Monoclinic Ru2Cr4O11 from first principles

The starting structure is that of Bi2Ti4O11 (C2/m), with Ti replaced by Cr, and Bi replaced by Ru.

Method
VASP relaxed the atoms and the lattice in PBE+U, with PBE PAW potentials (O, Cr_pv, Ru_pv), a 520 eV cutoff, Gaussian smearing of 0.05 eV, U = 3.7 eV on Cr d and 7×7×7 k-points along the computed cell's own vectors. r2SCAN was run once at that geometry, with no U, from the same starting spins. Its potential for Cr has the 3p shell in the core. The spins are collinear and spin–orbit coupling is left out, so no moment has an orbital part. An atom's moment is the part within a sphere round it, so the atoms' moments needn't add up to the cell's. In a test, such moments on V to Ni lay typically 0.2 to 0.4 μB from measured ordered moments. In a test, a search of spin orders like the one below ended with antiparallel spins for three in four known antiferromagnets, and with parallel ones for seven in eight ferromagnets.

Computing times, on virtual CPUs of a shared Intel Xeon server
Method | k-points | Work | Runs | Total CPU time
PBE+U (VASP) | 7×7×7 | 1 cell of 17 atoms, relaxed | 22 | 36 h
r2SCAN (VASP) | 7×7×7 | 1 cell of 17 atoms, fixed geometry | 1 | 2.5 h
A total includes any relaxation, mostly from another method's geometry, and further runs for band edges, spin states, other properties or references, whose cells and meshes can differ.

A machine-learned potential finds that the relaxed structure, once disturbed, distorts and gains about 106 meV per atom or more. The atoms moved far, or the cell changed much in shape, as it relaxed. So its bonds may not be those of the starting structure. In a metal, r2SCAN tends to overstate moments. The PBE+U formation energy is against the pure elements, each relaxed by the same method but with no U on Cr. It includes the fitted corrections of Wang et al. (2021) that the Materials Project uses: −0.687 eV for each O and −1.999 eV for each Cr. In a test on known compounds, such values lay typically 0.05 eV per atom from measured enthalpies, and over 0.18 in one case of ten. It doesn't show whether the crystal is stable against other compounds.

Structure
The crystal is monoclinic (C2/m). Its 17-atom cell in POSCAR format:
Ru2Cr4O11
1.0
0 -3.7369 0
-7.3376 1.8684 -0.7366
-1.1982 1.8684 -6.9265
O Cr Ru
11 4 2
Direct
0.6993 0.3965 0.002
0.3007 0.6035 0.998
0.6758 0.9406 0.4109
0.3242 0.0594 0.5891
0.4564 0.5964 0.3164
0.5436 0.4036 0.6836
0.8157 0.7969 0.8346
0.1843 0.2031 0.1654
0.1461 0.6623 0.6299
0.8539 0.3377 0.3701
0.5 0 0
0.623 0.6882 0.5577
0.377 0.3118 0.4423
0.6579 0.1253 0.1905
0.3421 0.8747 0.8095
0.133 0.409 0.8571
0.867 0.591 0.1429

Spin moments in μB, in the same order of atoms:
PBE+U: −0.03 −0.03 −0.34 −0.34 −0.06 −0.06 −0.09 −0.09 −0.06 −0.06 −0.18 2.85 2.85 2.45 2.45 0.12 0.12
r2SCAN: −0.04 −0.04 −0.27 −0.27 −0.04 −0.04 −0.05 −0.05 −0.03 −0.03 −0.09 2.71 2.71 2.23 2.23 0.42 0.42

Results
Net spin moment of the 17-atom cell: PBE+U gives 9.67 μB, r2SCAN gives 9.99 μB
Formation energy: PBE+U gives −1.532 eV/atom
Volume: PBE+U gives 10.98 Å³ per atom

In PBE+U the state given has parallel spins, and no gap or one of under 0.1 eV. Its spins started with sizes of 4 μB on Cr and 2 μB on Ru. The crystal was first relaxed from a start with parallel spins, and two other patterns of signs were then tried at that geometry. The first state is the one given. The nearest other had antiparallel spins that cancel, and lay 55 meV per atom of Cr above it. An order that wasn't tried may lie lower. The relaxation kept the symmetry of the atoms and their starting spins. Any distortions of under 0.02 Å were then averaged out.